Relaxed structures: Ga8Sn

Films of Ga8Sn were cut with (100), (110) or (101) faces. Each has the bulk's composition, and bare surfaces. Indices refer to the conventional cell of the ordered crystal (I4/mmm). On the cubic axes of the simpler crystal in which Ga and Sn aren't told apart, (100) is of the type {110}, (110) is of the type {100} and (101) is of the type {311}. The in-plane lattice was held at the bulk's, and all atoms relaxed.

Ga8Sn (I4/mmm), relaxed in PBEsol (GPAW):
{"group": "I4/mmm", "cell": {"a": 8.692, "c": 4.515}, "sites": [["Ga", "8h", 0.172, 0.172, 0.5], ["Ga", "8i", 0, 0.3404, 0], ["Sn", "2a", 0, 0, 0]]}

Ga8Sn (I4/mmm), relaxed in LDA (SIESTA):
{"group": "I4/mmm", "cell": {"a": 8.605, "c": 4.494}, "sites": [["Ga", "8h", 0.1726, 0.1726, 0.5], ["Ga", "8i", 0, 0.3413, 0], ["Sn", "2a", 0, 0, 0]]}

The (100) surface of Ga8Sn (I4/mmm), 8.7 Å film, relaxed in PBEsol (GPAW):
18
Lattice="8.6912 0 0 0 4.5158 0 0 0 20.3347" pbc="T T F"
Ga 2.545 0 6.634
Ga 6.146 0 6.634
Sn 4.346 2.258 7.054
Ga 0 0 7.368
Ga 1.513 2.258 8.294
Ga 7.178 2.258 8.294
Ga 2.911 0 9.341
Ga 5.78 0 9.341
Ga 0 0 10.138
Ga 4.346 2.258 10.197
Ga 1.435 2.258 10.994
Ga 7.256 2.258 10.994
Ga 2.832 0 12.041
Ga 5.859 0 12.041
Ga 4.346 2.258 12.967
Sn 0 0 13.28
Ga 1.801 2.258 13.701
Ga 6.891 2.258 13.701

The (100) surface of Ga8Sn (I4/mmm), 8.7 Å film, relaxed in r2SCAN (VASP):
18
Lattice="8.681 0 0 0 4.5607 0 0 0 20.3347" pbc="T T F"
Sn 4.341 2.28 6.593
Ga 2.456 0 6.778
Ga 6.225 0 6.778
Ga 0 0 7.729
Ga 1.792 2.28 8.211
Ga 6.889 2.28 8.211
Ga 2.928 0 9.491
Ga 5.753 0 9.491
Ga 4.341 2.28 9.845
Ga 0 0 10.49
Ga 1.413 2.28 10.844
Ga 7.268 2.28 10.844
Ga 2.549 0 12.124
Ga 6.132 0 12.124
Ga 4.341 2.28 12.606
Ga 1.885 2.28 13.557
Ga 6.796 2.28 13.557
Sn 0 0 13.742

The (100) surface of Ga8Sn (I4/mmm), 8.7 Å film, relaxed in LDA (SIESTA):
18
Lattice="8.605 0 0 0 4.4938 0 0 0 20.3347" pbc="T T F"
Ga 2.486 0 6.706
Ga 6.119 0 6.706
Sn 4.303 2.247 6.963
Ga 0 0 7.451
Ga 1.528 2.247 8.312
Ga 7.077 2.247 8.312
Ga 2.886 0 9.362
Ga 5.719 0 9.362
Ga 4.303 2.247 10.147
Ga 0 0 10.188
Ga 1.416 2.247 10.972
Ga 7.189 2.247 10.972
Ga 2.774 0 12.023
Ga 5.831 0 12.023
Ga 4.303 2.247 12.883
Sn 0 0 13.371
Ga 1.816 2.247 13.629
Ga 6.789 2.247 13.629

The (110) surface of Ga8Sn (I4/mmm), 12.3 Å film, relaxed in PBEsol (GPAW):
18
Lattice="6.5473 -0.0001 0 -1.5572 4.2388 0 0 0 23.3728" pbc="T T F"
Ga 0 0 6.561
Ga 3.724 1.368 6.594
Ga 1.266 2.87 6.594
Sn -0.779 2.119 8.628
Ga 1.96 0.72 8.702
Ga 3.03 3.519 8.702
Ga 0 0 10.728
Ga 3.806 1.398 10.706
Ga 1.184 2.84 10.706
Ga -0.779 2.119 12.645
Ga 1.962 0.721 12.667
Ga 3.028 3.518 12.667
Sn 0 0 14.745
Ga 3.809 1.399 14.671
Ga 1.181 2.839 14.671
Ga 2.044 0.751 16.779
Ga -0.779 2.119 16.811
Ga 2.946 3.488 16.779

The (110) surface of Ga8Sn (I4/mmm), 12.3 Å film, relaxed in LDA (SIESTA):
18
Lattice="6.4863 -0.0108 0 -1.5497 4.2181 0 0 0 23.3728" pbc="T T F"
Ga 0 0 6.593
Ga 3.646 1.339 6.654
Ga 1.291 2.868 6.654
Sn -0.775 2.109 8.63
Ga 1.937 0.712 8.763
Ga 2.999 3.496 8.763
Ga 0 0 10.747
Ga 3.77 1.385 10.721
Ga 1.167 2.822 10.721
Ga -0.775 2.109 12.626
Ga 1.941 0.713 12.652
Ga 2.995 3.494 12.652
Ga 3.774 1.386 14.61
Ga 1.163 2.821 14.61
Sn 0 0 14.743
Ga 2.065 0.759 16.719
Ga 2.871 3.449 16.719
Ga -0.775 2.109 16.78

The (101) surface of Ga8Sn (I4/mmm), 8.0 Å film, relaxed in PBEsol (GPAW):
18
Lattice="6.5473 0 0 -0.7786 6.5008 0 0 0 19.7354" pbc="T T F"
Ga 0.703 1.405 6.807
Ga 2.757 3.363 6.82
Ga 4.457 5.636 6.807
Sn 0.714 5.176 7.728
Ga 3.46 0.876 7.922
Ga 5.31 2.961 7.922
Ga 6.137 0.364 9.306
Ga 1.543 2.491 9.346
Ga 3.478 4.672 9.346
Ga 4.303 1.992 10.43
Ga -0.364 4.184 10.389
Ga 1.571 6.365 10.389
Ga 0.433 1.479 11.813
Ga 4.352 5.895 11.813
Sn 2.4 3.68 12.007
Ga 3.19 0.95 12.929
Ga 5.204 3.22 12.929
Ga 0.357 5.493 12.915

The (101) surface of Ga8Sn (I4/mmm), 8.0 Å film, relaxed in LDA (SIESTA):
18
Lattice="6.4863 -0.0035 0 -0.7748 6.4398 0 0 0 19.7354" pbc="T T F"
Ga 0.683 1.437 6.853
Ga 2.721 3.338 6.886
Ga 4.366 5.587 6.853
Sn 0.674 5.154 7.697
Ga 3.417 0.883 7.945
Ga 5.241 2.938 7.945
Ga 6.074 0.362 9.32
Ga 1.529 2.476 9.378
Ga 3.435 4.624 9.378
Ga 4.267 1.965 10.415
Ga -0.355 4.147 10.357
Ga 1.551 6.295 10.357
Ga 0.438 1.448 11.79
Ga 4.325 5.829 11.79
Sn 2.406 3.617 12.038
Ga 0.36 5.433 12.849
Ga 3.173 0.894 12.882
Ga 5.201 3.18 12.882
